Relaxed structures: BiVO4

In BiVO4, one Bi atom in 6 was replaced by Gd or Er. All runs used one cell of 36 atoms, in which the atoms and the lattice relaxed.

Gd substituting for Bi in BiVO4 (I41/amd), 1 in 6, spin-polarized, relaxed in PBEsol:
{"group": "I-4m2", "cell": {"a": 7.285, "c": 19.159}, "sites": [["Bi", "2a", 0, 0, 0], ["Bi", "4e", 0, 0, 0.3328], ["Bi", "4f", 0, 0.5, 0.5828], ["Gd", "2c", 0, 0.5, 0.25], ["O", "8i", 0, 0.1814, 0.8897], ["O", "8i", 0, 0.1815, 0.5567], ["O", "8i", 0, 0.1833, 0.2235], ["O", "8i", 0, 0.3185, 0.6932], ["O", "8i", 0, 0.3185, 0.0277], ["O", "8i", 0, 0.321, 0.3576], ["V", "2b", 0, 0, 0.5], ["V", "2d", 0, 0.5, 0.75], ["V", "4e", 0, 0, 0.1672], ["V", "4f", 0, 0.5, 0.0848]]}

Er substituting for Bi in BiVO4 (I41/amd), 1 in 6, spin-polarized, relaxed in PBEsol:
{"group": "I-4m2", "cell": {"a": 7.269, "c": 19.115}, "sites": [["Bi", "2a", 0, 0, 0], ["Bi", "4e", 0, 0, 0.3323], ["Bi", "4f", 0, 0.5, 0.5825], ["Er", "2c", 0, 0.5, 0.25], ["O", "8i", 0, 0.1815, 0.8895], ["O", "8i", 0, 0.1819, 0.5568], ["O", "8i", 0, 0.1851, 0.2236], ["O", "8i", 0, 0.3184, 0.6931], ["O", "8i", 0, 0.3184, 0.0288], ["O", "8i", 0, 0.3217, 0.3557], ["V", "2b", 0, 0, 0.5], ["V", "2d", 0, 0.5, 0.75], ["V", "4e", 0, 0, 0.1676], ["V", "4f", 0, 0.5, 0.0861]]}
